Trigonal Ni2CuIn4 from first principles

This crystal was built from Ni2AuIn4 (R-3m) by replacing Au by Cu.

How was it computed?
We optimised the atoms and lattice with plane-wave r2SCAN, keeping the symmetry. For comparison we relaxed it with the hybrid HSE06, PBEsol and the machine-learned potential SevenNet-0.

Computing times, on virtual CPUs of a shared AMD EPYC server
Method | k-points | One run
r2SCAN | 11×11×11 | 2.1 min on 1 CPU
PBEsol | 11×11×11 | 85 s on 1 CPU
r2SCAN (second run) | 11×11×11 | 2.2 min on 2 CPUs
HSE06 | 9×9×9 | 40 s on 16 CPUs
SevenNet-0 | n/a | under 1 s on 1 CPU
One run is the wall time to compute the 7-atom cell from scratch, at fixed geometry with those k-points, plus any analysis of its bands, orbitals and charges, which differs between methods.

The properties listed below are for a state with no moment on Ni. HSE06 tends to make a metal's bands too wide and its moments too large, so a GGA is often nearer to measurement. The density of states is a broadened average over interpolated bands, and can be 20% or more from the value at the Fermi level itself.

Where are the atoms?
Trigonal, R-3m (No. 166, hexagonal axes), with a = 4.194 Å, c = 25.854 Å
Ni 6c (0, 0, 0.0943)
In 6c (0, 0, 0.2008), 6c (0, 0, 0.3843)
Cu 3a (0, 0, 0)

What is known of its stability?
At 0 K, PBEsol finds no imaginary vibration at the zone centre.

What does the calculation predict?
Property | r2SCAN | HSE06 | PBEsol | SevenNet-0
Formation energy (eV/atom) | −0.064 | −0.076 | −0.042 | −0.081
Volume per atom (Å³) | 18.76 | 18.93 | 18.42 | 19.01
Bulk modulus (GPa) | 87 | n/a | 90 | 78
Density of states at E_F (states/eV per atom) | 0.50 | 0.40 | 0.52 | n/a
Shear modulus (GPa) | 24 | n/a | 25 | 18
Debye temperature from elasticity (K) | 218 | n/a | 222 | 190
Highest phonon at Γ (cm⁻¹) | n/a | n/a | 230 | 219

It has no band gap in r2SCAN, and the states at the Fermi level are mainly In p and Ni d. It has none in HSE06 either.